Relaxed structures: TlInPAs

In TlInPAs, every In atom was replaced by Al or Ga. Each began in the structure of TlInPAs, and the atoms and the lattice relaxed within its symmetry.

TlAlPAs (Pmm2), relaxed in PBE (VASP):
{"group": "Pmm2", "cell": {"a": 4.142, "b": 4.189, "c": 5.94}, "sites": [["Al", "1c", 0.5, 0, 0.2415], ["As", "1d", 0.5, 0.5, 0.4693], ["P", "1a", 0, 0, 0.0293], ["Tl", "1b", 0, 0.5, 0.76]]}

TlGaPAs (Pmm2), relaxed in PBE (VASP):
{"group": "Pmm2", "cell": {"a": 4.145, "b": 4.188, "c": 5.988}, "sites": [["As", "1d", 0.5, 0.5, 0.4722], ["Ga", "1c", 0.5, 0, 0.2418], ["P", "1a", 0, 0, 0.026], ["Tl", "1b", 0, 0.5, 0.76]]}

TlGaPAs (Pmm2), held on the lattice of TlInPAs, relaxed in PBE (VASP):
{"group": "Pmm2", "cell": {"a": 4.342, "b": 4.358, "c": 6.159}, "sites": [["As", "1d", 0.5, 0.5, 0.473], ["Ga", "1c", 0.5, 0, 0.2419], ["P", "1a", 0, 0, 0.026], ["Tl", "1b", 0, 0.5, 0.7591]]}
